Crystal record: GaSb2BN4 (Pmm2)

This crystal was built from GaAl2BN4 (Pmm2; itself made from BN by substitution) by replacing Al by Sb.

The geometry is from rev-vdW-DF2 (VASP, 520 eV cutoff) under symmetry constraints. Single-point runs followed with r2SCAN+rVV10 (VASP).

Computing times, on virtual CPUs of a shared server
Method | k-points | One run
rev-vdW-DF2 (VASP) | 13×6×8 | 2.8 min on 2 CPUs
r2SCAN+rVV10 (VASP) | 13×6×8 | 4.9 min on 4 CPUs
One run is the wall time to compute the 8-atom cell from scratch, at fixed geometry with those k-points, plus any analysis of its bands, orbitals and charges, which differs between methods.

The cell's proportions changed by 33% as it relaxed. A machine-learned potential finds that this structure, once disturbed, distorts and gains at least 403 meV per atom. The density of states is a broadened average over interpolated bands, and can be 20% or more from the value at the Fermi level itself.

Orthorhombic, Pmm2 (No. 25), with a = 3.049 Å, b = 6.059 Å, c = 6.257 Å
B 1a (0, 0, 0.992)
N 1c (1/2, 0, 0.902), 1b (0, 1/2, 0.723), 1a (0, 0, 0.226), 1d (1/2, 1/2, 0.176)
Sb 1d (1/2, 1/2, 0.513), 1c (1/2, 0, 0.447)
Ga 1b (0, 1/2, 0.020)

In rev-vdW-DF2 it is unstable against its elements.

Property | rev-vdW-DF2 | r2SCAN+rVV10
Formation energy (eV/atom) | 0.421 | n/a
Volume per atom (Å³) | 14.45 | n/a
Density of states at E_F (states/eV per atom) | 0.34 | 0.26

It has no band gap in rev-vdW-DF2, and the states at the Fermi level are mainly N p.